Computed properties of Ta4C3Si (Pmm2)

This crystal was modelled from Mo4C3Si (Pmm2; itself made from MoC by substitution) by replacing Mo by Ta.

We optimised the atoms and lattice with plane-wave r2SCAN in our DFT code, keeping the symmetry. For comparison we relaxed it with the hybrid HSE06 (our DFT code), PBEsol (our DFT code) and the hybrid HISS+SOC (our DFT code).

Computing times, on virtual CPUs of a shared AMD EPYC server
Method | k-points | One run
r2SCAN (our DFT code) | 14×7×8 | 2.1 min on 1 CPU
r2SCAN (VASP) | 14×7×8 | not given
PBEsol (our DFT code) | 14×7×8 | 79 s on 1 CPU
TPSS (VASP) | 14×7×8 | not given
MS-PBEl (VASP) | 14×7×8 | not given
HSE06 (our DFT code) | 11×6×7 | 88 s on 6 CPUs
HISS+SOC (our DFT code) | 11×6×7 | 4.2 min on 16 CPUs
One run is the wall time to compute the 8-atom cell from scratch, at fixed geometry with those k-points, plus any analysis of its bands, orbitals and charges, which differs between methods.

The formation energy's elemental references include diamond-cubic C. HSE06 tends to make a metal's bands too wide and its moments too large, so a GGA is often nearer to measurement. HISS+SOC tends to make a metal's bands too wide and its moments too large, so a GGA is often nearer to measurement. HISS is a doubly range-separated hybrid on PBE, with exact exchange only at middle range. The density of states is a broadened average over interpolated bands, and can be 20% or more from the value at the Fermi level itself.

{"space_group": "Pmm2 (No. 25)", "abc_angstrom": [3.035, 6.475, 5.273], "angles": [90, 90, 90], "sites": [["C", "1b", 0, 0.5, 0.1869], ["C", "1a", 0, 0, 0.0582], ["C", "1d", 0.5, 0.5, 0.7075], ["Si", "1c", 0.5, 0, 0.626], ["Ta", "2h", 0.5, 0.2586, 0.0253], ["Ta", "2g", 0, 0.2958, 0.5187]]}

Property | r2SCAN | HSE06 | PBEsol | HISS+SOC
Formation energy (eV/atom) | −0.109 | −0.110 | −0.094 | n/a
Volume per atom (Å³) | 12.95 | 12.85 | 12.73 | 12.73
Bulk modulus (GPa) | n/a | 255 | 247 | n/a
Density of states at E_F (states/eV per atom) | 0.28 | 0.18 | 0.32 | 0.17
Shear modulus (GPa) | n/a | 100 | 87 | n/a
Debye temperature from elasticity (K) | n/a | 400 | 373 | n/a
Highest phonon at Γ (cm⁻¹) | n/a | 642 | 629 | n/a

It has no band gap in r2SCAN, and the states at the Fermi level are mainly Ta d. It has none in HSE06 or HISS+SOC either. The machine-learned potential SevenNet-l3i5 disagrees on the shear modulus, giving 37 GPa.

At 0 K, HSE06 finds no imaginary vibration at the zone centre.